Crystal record: Tl2SiCS (Ima2)

This crystal was modelled from Cs2SiCS (Ima2; itself made from Cs2SiP2 by substitution) by replacing Cs by Tl.

GPAW relaxed the cell in PBE, with GPAW's PBE PAW data sets, plane waves to 550 eV, Gaussian smearing of 0.02 eV. A copy was also relaxed with the machine-learned potential PET-OMAD-S.

Computing times, on virtual CPUs of a shared server
Method | k-points | One run
PBE (GPAW) | 5×5×5 | 3.1 min on 8 CPUs
r2SCAN (GPAW) | 5×5×5 | 6.9 min on 8 CPUs
PET-OMAD-S | n/a | under 1 s on 1 CPU
One run is the wall time to compute the 10-atom cell from scratch, at fixed geometry with those k-points, plus any analysis of its bands, orbitals and charges, which differs between methods.

The cell's proportions changed by 32% as it relaxed. A machine-learned potential finds that this structure, once disturbed, distorts and gains at least 84 meV per atom. The formation energy's elemental references include diamond-cubic C and the S8 molecule.

The crystal is orthorhombic (Ima2). Its primitive cell in JSON:
{"lattice_angstrom": [[-2.7171, 4.2154, 5.4247], [2.7171, -4.2154, 5.4247], [2.7171, 4.2154, -5.4247]], "species": ["C", "C", "Si", "Si", "S", "S", "Tl", "Tl", "Tl", "Tl"], "fractional": [[0.7626, 0.1159, 0.1466], [0.9693, 0.6159, 0.8534], [0.7899, 0.7899, 0.0], [0.7899, 0.2899, 0.5], [0.519, 0.4072, 0.6118], [0.7954, 0.9072, 0.3882], [0.203, 0.8292, 0.8738], [0.2262, 0.1077, 0.6184], [0.4893, 0.6077, 0.3816], [0.9554, 0.3292, 0.1262]]}

Property | Method and value
Formation energy (eV/atom) | PBE gives 0.236, PET-OMAD-S gives 0.256
Volume per atom (Å³) | PBE gives 24.85, PET-OMAD-S gives 21.66

It has no band gap in PBE.

At 0 K, PET-OMAD-S finds it unstable, with imaginary vibration at the zone centre (down to 53i cm⁻¹). In PBE it is unstable against its elements.